Relaxed structures: MgPt6Bi

One point defect at a time was put into MgPt6Bi: Pt vacancy (next to 4 Mg and 8 Pt); Bi vacancy; Mg interstitial. The perfect cell has 32 atoms. Its lattice was held, and the atoms relaxed.

A neutral Pt vacancy (next to 4 Mg and 8 Pt) in MgPt6Bi (P4/mmm), 32-atom cell, relaxed in r2SCAN:
{"group": "I4/mmm", "cell": {"a": 8.02, "c": 16.246}, "sites": [["Bi", "8f", 0.25, 0.25, 0.25], ["Mg", "8h", 0.2411, 0.2411, 0.5], ["Pt", "2a", 0, 0, 0], ["Pt", "4c", 0, 0.5, 0], ["Pt", "4d", 0, 0.5, 0.25], ["Pt", "4e", 0, 0, 0.2501], ["Pt", "16n", 0, 0.2455, 0.3824], ["Pt", "16n", 0, 0.2507, 0.1155]]}

A neutral Pt vacancy (next to 4 Mg and 8 Pt) in MgPt6Bi (P4/mmm), 32-atom cell, relaxed in PBEsol:
{"group": "I4/mmm", "cell": {"a": 7.986, "c": 16.13}, "sites": [["Bi", "8f", 0.25, 0.25, 0.25], ["Mg", "8h", 0.241, 0.241, 0.5], ["Pt", "2a", 0, 0, 0], ["Pt", "4c", 0, 0.5, 0], ["Pt", "4d", 0, 0.5, 0.25], ["Pt", "4e", 0, 0, 0.2499], ["Pt", "16n", 0, 0.2462, 0.3816], ["Pt", "16n", 0, 0.2505, 0.1159]]}

A neutral Bi vacancy in MgPt6Bi (P4/mmm), 32-atom cell, relaxed in r2SCAN:
{"group": "I4/mmm", "cell": {"a": 8.02, "c": 16.246}, "sites": [["Bi", "2b", 0, 0, 0.5], ["Bi", "4c", 0, 0.5, 0], ["Mg", "4d", 0, 0.5, 0.25], ["Mg", "4e", 0, 0, 0.2508], ["Pt", "8f", 0.25, 0.25, 0.25], ["Pt", "8h", 0.2349, 0.2349, 0], ["Pt", "16n", 0, 0.2416, 0.1294], ["Pt", "16n", 0, 0.2516, 0.3684]]}

A neutral Bi vacancy in MgPt6Bi (P4/mmm), 32-atom cell, relaxed in PBEsol:
{"group": "I4/mmm", "cell": {"a": 7.986, "c": 16.13}, "sites": [["Bi", "2b", 0, 0, 0.5], ["Bi", "4c", 0, 0.5, 0], ["Mg", "4d", 0, 0.5, 0.25], ["Mg", "4e", 0, 0, 0.2511], ["Pt", "8f", 0.25, 0.25, 0.25], ["Pt", "8h", 0.2348, 0.2348, 0], ["Pt", "16n", 0, 0.2412, 0.1289], ["Pt", "16n", 0, 0.2518, 0.369]]}

A neutral Mg interstitial in MgPt6Bi (P4/mmm), 32-atom cell, relaxed in r2SCAN:
{"group": "I4mm", "cell": {"a": 8.02, "c": 16.246}, "sites": [["Bi", "8c", 0.248, 0.248, 0.5053], ["Mg", "2a", 0, 0, 0.6072], ["Mg", "8c", 0.2435, 0.2435, 0.7514], ["Pt", "2a", 0, 0, 0.2582], ["Pt", "2a", 0, 0, 0.4619], ["Pt", "2a", 0, 0, 0.7555], ["Pt", "2a", 0, 0, 0.9993], ["Pt", "4b", 0, 0.5, 0.2573], ["Pt", "4b", 0, 0.5, 0.4906], ["Pt", "8d", 0, 0.2361, 0.139], ["Pt", "8d", 0, 0.2461, 0.8709], ["Pt", "8d", 0, 0.26, 0.3647], ["Pt", "8d", 0, 0.2979, 0.6306]]}

A neutral Mg interstitial in MgPt6Bi (P4/mmm), 32-atom cell, relaxed in PBEsol:
{"group": "I4mm", "cell": {"a": 7.986, "c": 16.13}, "sites": [["Bi", "8c", 0.2477, 0.2477, 0.5048], ["Mg", "2a", 0, 0, 0.6072], ["Mg", "8c", 0.2438, 0.2438, 0.7512], ["Pt", "2a", 0, 0, 0.2579], ["Pt", "2a", 0, 0, 0.4618], ["Pt", "2a", 0, 0, 0.756], ["Pt", "2a", 0, 0, 0.9995], ["Pt", "4b", 0, 0.5, 0.2575], ["Pt", "4b", 0, 0.5, 0.4912], ["Pt", "8d", 0, 0.2362, 0.1381], ["Pt", "8d", 0, 0.2462, 0.8714], ["Pt", "8d", 0, 0.26, 0.3649], ["Pt", "8d", 0, 0.2979, 0.6309]]}
